Relaxed structures: AuAlI4

Hydrostatic pressure was applied to AuAlI4. The atoms and the lattice relaxed at each pressure.

AuAlI4 (R-3m), at 0.5 GPa, relaxed in PBE+D3(BJ):
{"group": "R-3m", "cell": {"a": 4.074, "c": 38.121}, "sites": [["Al", "3b", 0, 0, 0.5], ["Au", "3a", 0, 0, 0], ["I", "6c", 0, 0, 0.1232], ["I", "6c", 0, 0, 0.2885]]}

AuAlI4 (R-3m), at 1 GPa, relaxed in PBE+D3(BJ):
{"group": "R-3m", "cell": {"a": 4.056, "c": 37.832}, "sites": [["Al", "3b", 0, 0, 0.5], ["Au", "3a", 0, 0, 0], ["I", "6c", 0, 0, 0.1229], ["I", "6c", 0, 0, 0.288]]}

AuAlI4 (R-3m), at 2 GPa, relaxed in PBE+D3(BJ):
{"group": "R-3m", "cell": {"a": 4.023, "c": 37.397}, "sites": [["Al", "3b", 0, 0, 0.5], ["Au", "3a", 0, 0, 0], ["I", "6c", 0, 0, 0.1225], ["I", "6c", 0, 0, 0.2873]]}
